Relaxed structures: CrAu5

Biaxial strain was applied to CrAu5 in the (001) plane. Positive strain is tensile. The atoms and the rest of the lattice relaxed, so that the only stress is the imposed one.

CrAu5 (Cmmm), spin-polarized, relaxed in HSE06:
{"group": "Cmmm", "cell": {"a": 4.16, "b": 12.319, "c": 4.054}, "sites": [["Au", "2c", 0, 0.5, 0.5], ["Au", "4i", 0, 0.336, 0], ["Au", "4j", 0, 0.1649, 0.5], ["Cr", "2a", 0, 0, 0]]}

CrAu5 (Cmmm), spin-polarized, relaxed in HSEsol:
{"group": "Cmmm", "cell": {"a": 4.1, "b": 12.232, "c": 3.998}, "sites": [["Au", "2c", 0, 0.5, 0.5], ["Au", "4i", 0, 0.336, 0], ["Au", "4j", 0, 0.1648, 0.5], ["Cr", "2a", 0, 0, 0]]}

CrAu5 (Cmmm), -0.75% biaxial strain in the (001) plane, spin-polarized, relaxed in r2SCAN:
{"group": "Cmmm", "cell": {"a": 4.124, "b": 12.213, "c": 4.081}, "sites": [["Au", "2c", 0, 0.5, 0.5], ["Au", "4i", 0, 0.3368, 0], ["Au", "4j", 0, 0.164, 0.5], ["Cr", "2a", 0, 0, 0]]}

CrAu5 (Cmmm), -0.75% biaxial strain in the (001) plane, spin-polarized, relaxed in PBEsol:
{"group": "Cmmm", "cell": {"a": 4.065, "b": 12.072, "c": 4.047}, "sites": [["Au", "2c", 0, 0.5, 0.5], ["Au", "4i", 0, 0.3371, 0], ["Au", "4j", 0, 0.1638, 0.5], ["Cr", "2a", 0, 0, 0]]}

CrAu5 (Cmmm), -0.75% biaxial strain in the (001) plane, spin-polarized, relaxed in HSE06:
{"group": "Cmmm", "cell": {"a": 4.129, "b": 12.233, "c": 4.093}, "sites": [["Au", "2c", 0, 0.5, 0.5], ["Au", "4i", 0, 0.336, 0], ["Au", "4j", 0, 0.1649, 0.5], ["Cr", "2a", 0, 0, 0]]}

CrAu5 (Cmmm), -0.75% biaxial strain in the (001) plane, spin-polarized, relaxed in HSEsol:
{"group": "Cmmm", "cell": {"a": 4.069, "b": 12.142, "c": 4.041}, "sites": [["Au", "2c", 0, 0.5, 0.5], ["Au", "4i", 0, 0.3361, 0], ["Au", "4j", 0, 0.1649, 0.5], ["Cr", "2a", 0, 0, 0]]}

CrAu5 (Cmmm), -1.5% biaxial strain in the (001) plane, spin-polarized, relaxed in r2SCAN:
{"group": "Cmmm", "cell": {"a": 4.093, "b": 12.12, "c": 4.125}, "sites": [["Au", "2c", 0, 0.5, 0.5], ["Au", "4i", 0, 0.3369, 0], ["Au", "4j", 0, 0.1642, 0.5], ["Cr", "2a", 0, 0, 0]]}

CrAu5 (Cmmm), -1.5% biaxial strain in the (001) plane, spin-polarized, relaxed in PBEsol:
{"group": "Cmmm", "cell": {"a": 4.035, "b": 11.98, "c": 4.092}, "sites": [["Au", "2c", 0, 0.5, 0.5], ["Au", "4i", 0, 0.3372, 0], ["Au", "4j", 0, 0.1641, 0.5], ["Cr", "2a", 0, 0, 0]]}

CrAu5 (Cmmm), -1.5% biaxial strain in the (001) plane, spin-polarized, relaxed in HSE06:
{"group": "Cmmm", "cell": {"a": 4.098, "b": 12.141, "c": 4.137}, "sites": [["Au", "2c", 0, 0.5, 0.5], ["Au", "4i", 0, 0.3361, 0], ["Au", "4j", 0, 0.165, 0.5], ["Cr", "2a", 0, 0, 0]]}

CrAu5 (Cmmm), -1.5% biaxial strain in the (001) plane, spin-polarized, relaxed in HSEsol:
{"group": "Cmmm", "cell": {"a": 4.039, "b": 12.05, "c": 4.089}, "sites": [["Au", "2c", 0, 0.5, 0.5], ["Au", "4i", 0, 0.3362, 0], ["Au", "4j", 0, 0.165, 0.5], ["Cr", "2a", 0, 0, 0]]}

CrAu5 (Cmmm), -2.25% biaxial strain in the (001) plane, spin-polarized, relaxed in r2SCAN:
{"group": "Cmmm", "cell": {"a": 4.062, "b": 12.028, "c": 4.168}, "sites": [["Au", "2c", 0, 0.5, 0.5], ["Au", "4i", 0, 0.337, 0], ["Au", "4j", 0, 0.1644, 0.5], ["Cr", "2a", 0, 0, 0]]}

CrAu5 (Cmmm), -2.25% biaxial strain in the (001) plane, spin-polarized, relaxed in PBEsol:
{"group": "Cmmm", "cell": {"a": 4.004, "b": 11.889, "c": 4.138}, "sites": [["Au", "2c", 0, 0.5, 0.5], ["Au", "4i", 0, 0.3374, 0], ["Au", "4j", 0, 0.1643, 0.5], ["Cr", "2a", 0, 0, 0]]}

CrAu5 (Cmmm), -2.25% biaxial strain in the (001) plane, spin-polarized, relaxed in HSE06:
{"group": "Cmmm", "cell": {"a": 4.067, "b": 12.048, "c": 4.178}, "sites": [["Au", "2c", 0, 0.5, 0.5], ["Au", "4i", 0, 0.3361, 0], ["Au", "4j", 0, 0.165, 0.5], ["Cr", "2a", 0, 0, 0]]}

CrAu5 (Cmmm), -2.25% biaxial strain in the (001) plane, spin-polarized, relaxed in HSEsol:
{"group": "Cmmm", "cell": {"a": 4.008, "b": 11.959, "c": 4.132}, "sites": [["Au", "2c", 0, 0.5, 0.5], ["Au", "4i", 0, 0.3362, 0], ["Au", "4j", 0, 0.1651, 0.5], ["Cr", "2a", 0, 0, 0]]}

CrAu5 (Cmmm), -2.25% biaxial strain in the (001) plane, other dimensions held, spin-polarized, relaxed in r2SCAN:
{"group": "Cmmm", "cell": {"a": 4.062, "b": 12.028, "c": 4.035}, "sites": [["Au", "2c", 0, 0.5, 0.5], ["Au", "4i", 0, 0.3368, 0], ["Au", "4j", 0, 0.164, 0.5], ["Cr", "2a", 0, 0, 0]]}

CrAu5 (Cmmm), -2.25% biaxial strain in the (001) plane, other dimensions held, spin-polarized, relaxed in PBEsol:
{"group": "Cmmm", "cell": {"a": 4.004, "b": 11.889, "c": 4.001}, "sites": [["Au", "2c", 0, 0.5, 0.5], ["Au", "4i", 0, 0.337, 0], ["Au", "4j", 0, 0.1638, 0.5], ["Cr", "2a", 0, 0, 0]]}

CrAu5 (Cmmm), -2.25% biaxial strain in the (001) plane, other dimensions held, spin-polarized, relaxed in HSE06:
{"group": "Cmmm", "cell": {"a": 4.067, "b": 12.048, "c": 4.051}, "sites": [["Au", "2c", 0, 0.5, 0.5], ["Au", "4i", 0, 0.3361, 0], ["Au", "4j", 0, 0.1648, 0.5], ["Cr", "2a", 0, 0, 0]]}

CrAu5 (Cmmm), -2.25% biaxial strain in the (001) plane, other dimensions held, spin-polarized, relaxed in HSEsol:
{"group": "Cmmm", "cell": {"a": 4.008, "b": 11.959, "c": 3.998}, "sites": [["Au", "2c", 0, 0.5, 0.5], ["Au", "4i", 0, 0.3362, 0], ["Au", "4j", 0, 0.1648, 0.5], ["Cr", "2a", 0, 0, 0]]}
